Relaxed structures: Ag3VO4

Biaxial strain was applied to Ag3VO4 in the (001) plane. Positive strain is tensile. The atoms and the rest of the lattice relaxed, so that the only stress is the imposed one.

Ag3VO4 (P-1), +1% biaxial strain in the (001) plane, relaxed in r2SCAN (VASP):
{"group": "P-1", "cell": {"a": 5.036, "b": 5.677, "c": 9.473, "alpha": 86.85, "beta": 74.59, "gamma": 63.67}, "sites": [["Ag", "1a", 0, 0, 0], ["Ag", "1h", 0.5, 0.5, 0.5], ["Ag", "2i", 0.0978, 0.1161, 0.596], ["Ag", "2i", 0.31, 0.3839, 0.904], ["O", "2i", 0.1443, 0.4726, 0.7107], ["O", "2i", 0.1724, 0.9726, 0.2107], ["O", "2i", 0.3605, 0.2096, 0.3986], ["O", "2i", 0.4686, 0.2905, 0.1014], ["V", "2i", 0.212, 0.25, 0.25]]}

Ag3VO4 (P-1), +1% biaxial strain in the (001) plane, relaxed in PBEsol (VASP) (doubtful: it relaxed to a cell whose proportions differ from the given one's by over 8%):
{"group": "P-1", "cell": {"a": 5.04, "b": 5.591, "c": 9.351, "alpha": 86.86, "beta": 74.37, "gamma": 63.22}, "sites": [["Ag", "1a", 0, 0, 0], ["Ag", "1h", 0.5, 0.5, 0.5], ["Ag", "2i", 0.1929, 0.1114, 0.5962], ["Ag", "2i", 0.4005, 0.3886, 0.9038], ["O", "2i", 0.0499, 0.2002, 0.3974], ["O", "2i", 0.1475, 0.2998, 0.1026], ["O", "2i", 0.3331, 0.0344, 0.7958], ["O", "2i", 0.3366, 0.5345, 0.2959], ["V", "2i", 0.3042, 0.25, 0.25]]}

Ag3VO4 (P-1), +2% biaxial strain in the (001) plane, relaxed in r2SCAN (VASP):
{"group": "C2/c", "cell": {"a": 10.277, "b": 5.085, "c": 10.041, "beta": 116.08}, "sites": [["Ag", "4a", 0, 0, 0], ["Ag", "8f", 0.2427, 0.4556, 0.5981], ["O", "8f", 0.0968, 0.3415, 0.8982], ["O", "8f", 0.1161, 0.2605, 0.2072], ["V", "4e", 0, 0.4571, 0.25]]}

Ag3VO4 (P-1), +2% biaxial strain in the (001) plane, relaxed in PBEsol (VASP) (doubtful: it relaxed to a cell whose proportions differ from the given one's by over 8%):
{"group": "P-1", "cell": {"a": 5.09, "b": 5.646, "c": 9.283, "alpha": 87.02, "beta": 74.09, "gamma": 63.22}, "sites": [["Ag", "1a", 0, 0, 0], ["Ag", "1h", 0.5, 0.5, 0.5], ["Ag", "2i", 0.1925, 0.1083, 0.5978], ["Ag", "2i", 0.3985, 0.3917, 0.9022], ["O", "2i", 0.0561, 0.1965, 0.3971], ["O", "2i", 0.1497, 0.3035, 0.1029], ["O", "2i", 0.3321, 0.0322, 0.7981], ["O", "2i", 0.3376, 0.5323, 0.2982], ["V", "2i", 0.3069, 0.25, 0.25]]}

Ag3VO4 (P-1), +3% biaxial strain in the (001) plane, relaxed in r2SCAN (VASP):
{"group": "P-1", "cell": {"a": 5.135, "b": 5.789, "c": 9.328, "alpha": 87.24, "beta": 74.02, "gamma": 63.67}, "sites": [["Ag", "1a", 0, 0, 0], ["Ag", "1h", 0.5, 0.5, 0.5], ["Ag", "2i", 0.1026, 0.1095, 0.6001], ["Ag", "2i", 0.3122, 0.3902, 0.9], ["O", "2i", 0.1508, 0.4773, 0.7044], ["O", "2i", 0.1673, 0.9775, 0.2043], ["O", "2i", 0.3545, 0.2001, 0.3979], ["O", "2i", 0.4524, 0.2999, 0.1022], ["V", "2i", 0.2035, 0.25, 0.25]]}

Ag3VO4 (P-1), +3% biaxial strain in the (001) plane, relaxed in PBEsol (VASP) (doubtful: it relaxed to a cell whose proportions differ from the given one's by over 8%):
{"group": "P-1", "cell": {"a": 5.14, "b": 5.702, "c": 9.218, "alpha": 78.41, "beta": 73.82, "gamma": 63.22}, "sites": [["Ag", "1a", 0, 0, 0], ["Ag", "1g", 0, 0.5, 0.5], ["Ag", "2i", 0.2087, 0.8946, 0.5992], ["Ag", "2i", 0.2976, 0.3945, 0.0992], ["O", "2i", 0.132, 0.0299, 0.2], ["O", "2i", 0.2544, 0.3067, 0.897], ["O", "2i", 0.362, 0.47, 0.3], ["O", "2i", 0.4582, 0.1933, 0.6029], ["V", "2i", 0.4413, 0.75, 0.25]]}

Ag3VO4 (P-1), +3% biaxial strain in the (001) plane, other dimensions held, relaxed in r2SCAN (VASP):
{"group": "P-1", "cell": {"a": 5.135, "b": 5.789, "c": 9.58, "alpha": 86.55, "beta": 74.46, "gamma": 63.67}, "sites": [["Ag", "1a", 0, 0, 0], ["Ag", "1h", 0.5, 0.5, 0.5], ["Ag", "2i", 0.108, 0.1093, 0.5986], ["Ag", "2i", 0.3159, 0.3908, 0.9014], ["O", "2i", 0.1529, 0.9789, 0.2054], ["O", "2i", 0.1627, 0.4792, 0.7054], ["O", "2i", 0.3429, 0.1986, 0.3952], ["O", "2i", 0.4366, 0.3013, 0.1048], ["V", "2i", 0.1917, 0.2499, 0.25]]}

Ag3VO4 (P-1), +3% biaxial strain in the (001) plane, other dimensions held, relaxed in PBEsol (VASP) (doubtful: it relaxed to a cell whose proportions differ from the given one's by over 8%):
{"group": "P-1", "cell": {"a": 5.14, "b": 5.702, "c": 9.447, "alpha": 86.56, "beta": 74.23, "gamma": 63.22}, "sites": [["Ag", "1a", 0, 0, 0], ["Ag", "1h", 0.5, 0.5, 0.5], ["Ag", "2i", 0.1901, 0.105, 0.5975], ["Ag", "2i", 0.3925, 0.3951, 0.9025], ["O", "2i", 0.0745, 0.1934, 0.395], ["O", "2i", 0.163, 0.3064, 0.1049], ["O", "2i", 0.3218, 0.028, 0.7982], ["O", "2i", 0.3521, 0.5279, 0.2982], ["V", "2i", 0.3191, 0.2499, 0.25]]}
